Relaxed structures: YMn2Al2C

In YMn2Al2C, a fraction x of the Mn atoms was replaced by Fe. Every composition used one cell of 12 atoms with 4 of these sites, and the atoms and the lattice relaxed.

YMn2Al2C (P4/mmm), spin-polarized, relaxed in PBEsol (our DFT code):
{"group": "P4/mmm", "cell": {"a": 3.874, "c": 5.525}, "sites": [["Al", "2h", 0.5, 0.5, 0.2328], ["C", "1b", 0, 0, 0.5], ["Mn", "2e", 0, 0.5, 0.5], ["Y", "1a", 0, 0, 0]]}

YMn2Al2C (P4/mmm), spin-polarized, relaxed in MS-PBEl (VASP) (doubtful):
{"group": "P4/mmm", "cell": {"a": 3.904, "c": 5.638}, "sites": [["Al", "2h", 0.5, 0.5, 0.2318], ["C", "1b", 0, 0, 0.5], ["Mn", "2e", 0, 0.5, 0.5], ["Y", "1a", 0, 0, 0]]}

YMnFeAl2C (Pmmm), spin-polarized, relaxed in PBEsol (our DFT code):
{"group": "Pmmm", "cell": {"a": 3.847, "b": 3.863, "c": 5.47}, "sites": [["Al", "2t", 0.5, 0.5, 0.2355], ["C", "1c", 0, 0, 0.5], ["Fe", "1g", 0, 0.5, 0.5], ["Mn", "1d", 0.5, 0, 0.5], ["Y", "1a", 0, 0, 0]]}

YMnFeAl2C (Pmmm), spin-polarized, relaxed in HSE06 (our DFT code) (doubtful):
{"group": "Pmmm", "cell": {"a": 3.998, "b": 4.051, "c": 5.568}, "sites": [["Al", "2t", 0.5, 0.5, 0.2261], ["C", "1c", 0, 0, 0.5], ["Fe", "1d", 0.5, 0, 0.5], ["Mn", "1g", 0, 0.5, 0.5], ["Y", "1a", 0, 0, 0]]}

YFe2Al2C (P4/mmm), relaxed in PBEsol (our DFT code):
{"group": "P4/mmm", "cell": {"a": 3.816, "c": 5.503}, "sites": [["Al", "2h", 0.5, 0.5, 0.2354], ["C", "1b", 0, 0, 0.5], ["Fe", "2e", 0, 0.5, 0.5], ["Y", "1a", 0, 0, 0]]}

YFe2Al2C (P4/mmm), relaxed in r2SCAN (our DFT code):
{"group": "P4/mmm", "cell": {"a": 3.836, "c": 5.533}, "sites": [["Al", "2h", 0.5, 0.5, 0.2375], ["C", "1b", 0, 0, 0.5], ["Fe", "2e", 0, 0.5, 0.5], ["Y", "1a", 0, 0, 0]]}

YFe2Al2C (P4/mmm), relaxed in MS-PBEl (VASP):
{"group": "P4/mmm", "cell": {"a": 3.843, "c": 5.564}, "sites": [["Al", "2h", 0.5, 0.5, 0.2373], ["C", "1b", 0, 0, 0.5], ["Fe", "2e", 0, 0.5, 0.5], ["Y", "1a", 0, 0, 0]]}

YFe2Al2C (P4/mmm), relaxed in HSE06 (our DFT code):
{"group": "P4/mmm", "cell": {"a": 3.818, "c": 5.508}, "sites": [["Al", "2h", 0.5, 0.5, 0.2421], ["C", "1b", 0, 0, 0.5], ["Fe", "2e", 0, 0.5, 0.5], ["Y", "1a", 0, 0, 0]]}
